Relaxed structures: Ta2Nb2CN3

In Ta2Nb2CN3 at 10 GPa, every Ta atom was replaced by Mo or Hf. Each began in the structure of Ta2Nb2CN3, and the atoms and the lattice relaxed at 10 GPa within its symmetry.

Ta2Nb2CN3 (I4/mmm), at 10 GPa, relaxed in LDA (SIESTA):
{"group": "I4/mmm", "cell": {"a": 4.335, "c": 8.675}, "sites": [["C", "2a", 0, 0, 0], ["N", "2b", 0, 0, 0.5], ["N", "4d", 0, 0.5, 0.25], ["Nb", "4e", 0, 0, 0.2457], ["Ta", "4c", 0, 0.5, 0]]}

Mo2Nb2CN3 (I4/mmm), at 10 GPa, relaxed in r2SCAN (VASP):
{"group": "I4/mmm", "cell": {"a": 4.326, "c": 8.749}, "sites": [["C", "2a", 0, 0, 0], ["Mo", "4c", 0, 0.5, 0], ["N", "2b", 0, 0, 0.5], ["N", "4d", 0, 0.5, 0.25], ["Nb", "4e", 0, 0, 0.2445]]}

Mo2Nb2CN3 (I4/mmm), at 10 GPa, relaxed in PBEsol (VASP):
{"group": "I4/mmm", "cell": {"a": 4.297, "c": 8.672}, "sites": [["C", "2a", 0, 0, 0], ["Mo", "4c", 0, 0.5, 0], ["N", "2b", 0, 0, 0.5], ["N", "4d", 0, 0.5, 0.25], ["Nb", "4e", 0, 0, 0.2465]]}

Mo2Nb2CN3 (I4/mmm), at 10 GPa, relaxed in LDA (SIESTA):
{"group": "I4/mmm", "cell": {"a": 4.286, "c": 8.652}, "sites": [["C", "2a", 0, 0, 0], ["Mo", "4c", 0, 0.5, 0], ["N", "2b", 0, 0, 0.5], ["N", "4d", 0, 0.5, 0.25], ["Nb", "4e", 0, 0, 0.2463]]}

Hf2Nb2CN3 (I4/mmm), at 10 GPa, relaxed in r2SCAN (VASP) (doubtful):
{"group": "I4/mmm", "cell": {"a": 4.447, "c": 8.885}, "sites": [["C", "2a", 0, 0, 0], ["Hf", "4c", 0, 0.5, 0], ["N", "2b", 0, 0, 0.5], ["N", "4d", 0, 0.5, 0.25], ["Nb", "4e", 0, 0, 0.2376]]}

Hf2Nb2CN3 (I4/mmm), at 10 GPa, relaxed in PBEsol (VASP):
{"group": "I4/mmm", "cell": {"a": 4.418, "c": 8.824}, "sites": [["C", "2a", 0, 0, 0], ["Hf", "4c", 0, 0.5, 0], ["N", "2b", 0, 0, 0.5], ["N", "4d", 0, 0.5, 0.25], ["Nb", "4e", 0, 0, 0.2412]]}

Hf2Nb2CN3 (I4/mmm), at 10 GPa, relaxed in LDA (SIESTA):
{"group": "I4/mmm", "cell": {"a": 4.399, "c": 8.785}, "sites": [["C", "2a", 0, 0, 0], ["Hf", "4c", 0, 0.5, 0], ["N", "2b", 0, 0, 0.5], ["N", "4d", 0, 0.5, 0.25], ["Nb", "4e", 0, 0, 0.2413]]}
